Co3Ni2AgAl15 (Cm)

Co3Ni2AgAl15 was built from CoCuAl5 (R3m; itself made from Al by substitution) by replacing Cu by Ni, then replacing 33.3% of the Ni by Ag in an ordered pattern.

How was it computed?
VASP relaxed the cell in PBEsol, with PBE PAW potentials (Al, Co, Ni, Ag), a 450 eV cutoff, Gaussian smearing of 0.1 eV. A copy was also relaxed with the machine-learned potential MACE-MPA-0.

Computing times, on virtual CPUs of a shared Intel Xeon server
Method | k-points | One run
PBEsol (VASP) | 8×8×2 | not given
r2SCAN (VASP) | 8×8×2 | not given
MACE-MPA-0 | n/a | under 1 s on 1 CPU
PBEsol+DMFT (w2dynamics) | 8×8×2 | 15 min on 16 CPUs
One run is the wall time to compute the 21-atom cell from scratch, at fixed geometry with those k-points, plus any analysis of its bands, orbitals and charges, which differs between methods. DMFT's k-points and times are for primitive cells, which can have fewer atoms, and one run covers its bands and all the iterations of its loop.

The spins were started parallel, and another order may lie lower.

Where are the atoms?
data_Co3Ni2AgAl15
_symmetry_space_group_name_H-M 'Cm'
_symmetry_Int_Tables_number 8
_cell_length_a 4.89
_cell_length_b 8.47
_cell_length_c 14.488
_cell_angle_alpha 90
_cell_angle_beta 96.53
_cell_angle_gamma 90
loop_
_atom_site_label
_atom_site_fract_x
_atom_site_fract_y
_atom_site_fract_z
Al1 0.0423 0.334 0.1276
Al2 0.0439 0 0.1276
Al3 0.2543 0.1753 0.2887
Al4 0.7801 0 0.2888
Al5 0.1944 0.3259 0.5599
Al6 0.172 0 0.5598
Al7 0.9041 0 0.7177
Al8 0.4066 0.1658 0.7177
Al9 0.6257 0 0.8789
Al10 0.1257 0.1666 0.8783
Co1 0.3343 0.3331 0.0024
Co2 0.3335 0 0.0027
Ag1 0.475 0 0.4243
Ni1 0.4754 0.3332 0.4254

What is known of its stability?
At 0 K, MACE-MPA-0 finds no imaginary vibration at the zone centre. Its PBEsol energy of mixing from CoNiAl5 and CoAgAl5 in the R3m structure is +11 meV/atom.

What does the calculation predict?
Property | Method and value
Formation energy (eV/atom) | PBEsol gives −0.181, MACE-MPA-0 gives −0.174
Spin moment per atom (μB) | PBEsol gives 0.06
Volume per atom (Å³) | PBEsol gives 14.19, MACE-MPA-0 gives 14.50
Bulk modulus (GPa) | MACE-MPA-0 gives 100

It has no band gap in PBEsol. Dynamical mean-field theory (PBEsol+DMFT in w2dynamics; U = 7.3 eV and J = 0.88 eV on Co d; U = 8.5 eV and J = 0.93 eV on Ni d) describes the paramagnet at 600 K. Such results depend on U and J. The paramagnet is a Fermi liquid. It has a mass enhancement of 1.5 and no large unscreened d moment.